Computed properties of Ta4W2Ru3 (P-3m1)

Ta4W2Ru3 was built from Ta4W2Mo3 (P-3m1) by replacing Mo by Ru.

How was it computed?
r2SCAN: meta-GGA DFT (our DFT code), gave the structure
PBEsol: plane-wave DFT (our DFT code), relaxed for itself

Computing times, on virtual CPUs of a shared AMD EPYC server
Method | k-points | One run
r2SCAN (our DFT code) | 9×9×4 | 48 s on 1 CPU
PBEsol (our DFT code) | 9×9×4 | 30 s on 1 CPU
MS0 (VASP) | 9×9×4 | not given
r2SCAN+SOC (our DFT code) | 9×9×4 | 65 s on 2 CPUs
HSE06 (our DFT code) | 9×9×4 | 43 s on 8 CPUs
HSE03 (our DFT code) | 9×9×4 | 44 s on 8 CPUs
PBEsol+DMFT (w2dynamics) | 8×8×4 | not given
One run is the wall time to compute the 9-atom cell from scratch, at fixed geometry with those k-points, plus any analysis of its bands, orbitals and charges, which differs between methods. DMFT's k-points and times are for primitive cells, which can have fewer atoms, and one run covers its bands and all the iterations of its loop.

The resistivity is only the part that phonons cause in a perfect, ordered crystal, by the Boltzmann equation with harmonic phonons and no thermal expansion. In tests, half of 74 compounds measured 1.1 to 2 times r2SCAN's value, or 1.2 to 2.1 times PBEsol's, in part from their defects. A quarter measured more, carbides often several times as much, and a few about a third less than was computed. Spin-orbit coupling is left out, and can matter with Ta or W: in tests with Ta, W, Re, Ir and Pt, leaving it out put the resistivity 4 to 36% low. With a mean free path under about 3 nm a real metal's resistivity begins to saturate. That is left out, and may be why PBEsol puts titanium's and vanadium's about 25% high. Vanadium's is 60% high in r2SCAN, which makes its coupling too strong. The mean over directions is the inverse of the mean conductivity, and is near a polycrystal's value.

What does the calculation predict?
Property | r2SCAN | PBEsol
Formation energy (eV/atom) | −0.157 | −0.119
Volume per atom (Å³) | 16.01 | 15.76
Resistivity from phonons at 300 K (mean over directions), in μΩ cm | 54.4 | 57.4
Bulk modulus (GPa) | n/a | 269

It has no band gap in r2SCAN, and the states at the Fermi level are mainly Ru d and Ta d. It has none in HSE06 or HSE03 either. Dynamical mean-field theory (PBEsol+DMFT in w2dynamics; U = 4.7 eV and J = 0.62 eV on Ru d) describes the paramagnet at 600 K. Such results depend on U and J. The paramagnet is a Fermi liquid. It has a mass enhancement of 1.1 and no large unscreened d moment.

What is known of its stability?
At 0 K, r2SCAN finds no imaginary vibration in a supercell of 162 atoms.

Where are the atoms?
The crystal is trigonal, P-3m1 (No. 164), with a = 4.495 Å, c = 8.235 Å. Its sites are Ru 1a (0, 0, 0), 2d (1/3, 2/3, 0.431); Ta 2c (0, 0, 0.335), 2d (1/3, 2/3, 0.113); W 2d (2/3, 1/3, 0.226).